Relaxed structures: Co2As2O7

Hydrostatic pressure was applied to Co2As2O7. The atoms and the lattice relaxed at each pressure.

Co2As2O7 (C2/m), spin-polarized, relaxed in HISS:
{"group": "C2/m", "cell": {"a": 6.561, "b": 8.512, "c": 4.772, "beta": 102.61}, "sites": [["As", "4i", 0.2334, 0, 0.4037], ["Co", "4g", 0, 0.3092, 0], ["O", "2c", 0, 0, 0.5], ["O", "4i", 0.1015, 0.5, 0.2777], ["O", "8j", 0.235, 0.1624, 0.2125]]}

Co2As2O7 (C2/m), at 5 GPa, spin-polarized, relaxed in HSE06 (doubtful: two programs disagree under PBEsol):
{"group": "C2/m", "cell": {"a": 6.472, "b": 8.409, "c": 4.75, "beta": 101.62}, "sites": [["As", "4i", 0.2388, 0, 0.4047], ["Co", "4g", 0, 0.3065, 0], ["O", "2c", 0, 0, 0.5], ["O", "4i", 0.0983, 0.5, 0.2738], ["O", "8j", 0.239, 0.1664, 0.2143]]}

Co2As2O7 (C2/m), at 5 GPa, spin-polarized, relaxed in PBEsol (doubtful: two programs disagree under PBEsol):
{"group": "C2/m", "cell": {"a": 6.159, "b": 8.402, "c": 4.828, "beta": 99.91}, "sites": [["As", "4i", 0.2482, 0.5, 0.6061], ["Co", "4g", 0, 0.3087, 0], ["O", "2c", 0, 0, 0.5], ["O", "4i", 0.0832, 0.5, 0.2742], ["O", "8j", 0.2377, 0.1735, 0.2076]]}

Co2As2O7 (C2/m), at 5 GPa, spin-polarized, relaxed in r2SCAN (doubtful: two programs disagree under PBEsol):
{"group": "C2/m", "cell": {"a": 6.477, "b": 8.316, "c": 4.747, "beta": 101.29}, "sites": [["As", "4i", 0.2402, 0, 0.4068], ["Co", "4g", 0, 0.3048, 0], ["O", "2c", 0, 0, 0.5], ["O", "4i", 0.0985, 0.5, 0.2697], ["O", "8j", 0.241, 0.1692, 0.2159]]}

Co2As2O7 (C2/m), at 5 GPa, spin-polarized, relaxed in HISS:
{"group": "C2/m", "cell": {"a": 6.468, "b": 8.374, "c": 4.729, "beta": 101.84}, "sites": [["As", "4i", 0.2371, 0, 0.4055], ["Co", "4g", 0, 0.307, 0], ["O", "2c", 0, 0, 0.5], ["O", "4i", 0.0996, 0.5, 0.2751], ["O", "8j", 0.2382, 0.1652, 0.215]]}

Co2As2O7 (C2/m), at 10 GPa, spin-polarized, relaxed in HSE06 (doubtful: two programs disagree under PBEsol):
{"group": "C2/m", "cell": {"a": 6.393, "b": 8.264, "c": 4.716, "beta": 100.85}, "sites": [["As", "4i", 0.2424, 0, 0.4069], ["Co", "4g", 0, 0.3039, 0], ["O", "2c", 0, 0, 0.5], ["O", "4i", 0.0968, 0.5, 0.2711], ["O", "8j", 0.2419, 0.1695, 0.2179]]}

Co2As2O7 (C2/m), at 10 GPa, spin-polarized, relaxed in PBEsol (doubtful: two programs disagree under PBEsol):
{"group": "C2/m", "cell": {"a": 6.138, "b": 8.242, "c": 4.781, "beta": 99.49}, "sites": [["As", "4i", 0.2467, 0.5, 0.6025], ["Co", "4g", 0, 0.3061, 0], ["O", "2c", 0, 0, 0.5], ["O", "4i", 0.0836, 0.5, 0.2705], ["O", "8j", 0.2401, 0.1768, 0.2127]]}

Co2As2O7 (C2/m), at 10 GPa, spin-polarized, relaxed in r2SCAN (doubtful: two programs disagree under PBEsol):
{"group": "C2/m", "cell": {"a": 6.407, "b": 8.155, "c": 4.717, "beta": 100.43}, "sites": [["As", "4i", 0.2438, 0, 0.4099], ["Co", "4g", 0, 0.3016, 0], ["O", "2c", 0, 0, 0.5], ["O", "4i", 0.0975, 0.5, 0.2667], ["O", "8j", 0.2442, 0.1726, 0.22]]}

Co2As2O7 (C2/m), at 10 GPa, spin-polarized, relaxed in HISS:
{"group": "C2/m", "cell": {"a": 6.398, "b": 8.23, "c": 4.696, "beta": 101.12}, "sites": [["As", "4i", 0.2404, 0, 0.408], ["Co", "4g", 0, 0.3045, 0], ["O", "2c", 0, 0, 0.5], ["O", "4i", 0.0984, 0.5, 0.2723], ["O", "8j", 0.2412, 0.1682, 0.2183]]}

Co2As2O7 (C2/m), at 15 GPa, spin-polarized, relaxed in HISS (doubtful: the cells may be in different spin or electronic states, so their differences needn't come from the stated change):
{"group": "C2/m", "cell": {"a": 6.346, "b": 8.027, "c": 4.679, "beta": 100.71}, "sites": [["As", "4i", 0.2441, 0, 0.413], ["Co", "4g", 0, 0.3034, 0], ["O", "2c", 0, 0, 0.5], ["O", "4i", 0.0949, 0.5, 0.2675], ["O", "8j", 0.2458, 0.1735, 0.2276]]}
